Relaxed structures: ReBiO4

A uniaxial stress strained ReBiO4 along [001]. Positive strain is tensile. The atoms and the rest of the lattice relaxed, so that the only stress is the imposed one.

ReBiO4 (Cmcm), -1% uniaxial strain along [001], relaxed in LDA (VASP):
{"group": "Cmcm", "cell": {"a": 3.838, "b": 15.014, "c": 5.412}, "sites": [["Bi", "4c", 0, 0.3125, 0.25], ["O", "4a", 0, 0, 0], ["O", "4c", 0, 0.4078, 0.75], ["O", "8f", 0, 0.1881, 0.014], ["Re", "4c", 0, 0.0848, 0.25]]}

ReBiO4 (Cmcm), -2% uniaxial strain along [001], relaxed in LDA (VASP):
{"group": "Cmcm", "cell": {"a": 3.845, "b": 15.06, "c": 5.358}, "sites": [["Bi", "4c", 0, 0.3129, 0.25], ["O", "4a", 0, 0, 0], ["O", "4c", 0, 0.4072, 0.75], ["O", "8f", 0, 0.1884, 0.013], ["Re", "4c", 0, 0.0853, 0.25]]}

ReBiO4 (Cmcm), -3% uniaxial strain along [001], relaxed in LDA (VASP):
{"group": "Cmcm", "cell": {"a": 3.854, "b": 15.105, "c": 5.303}, "sites": [["Bi", "4c", 0, 0.3132, 0.25], ["O", "4a", 0, 0, 0], ["O", "4c", 0, 0.4066, 0.75], ["O", "8f", 0, 0.1888, 0.012], ["Re", "4c", 0, 0.0858, 0.25]]}

ReBiO4 (Cmcm), -3% uniaxial strain along [001], other dimensions held, relaxed in LDA (VASP):
{"group": "Cmcm", "cell": {"a": 3.83, "b": 14.965, "c": 5.303}, "sites": [["Bi", "4c", 0, 0.3148, 0.25], ["O", "4a", 0, 0, 0], ["O", "4c", 0, 0.4062, 0.75], ["O", "8f", 0, 0.1895, 0.0116], ["Re", "4c", 0, 0.0863, 0.25]]}
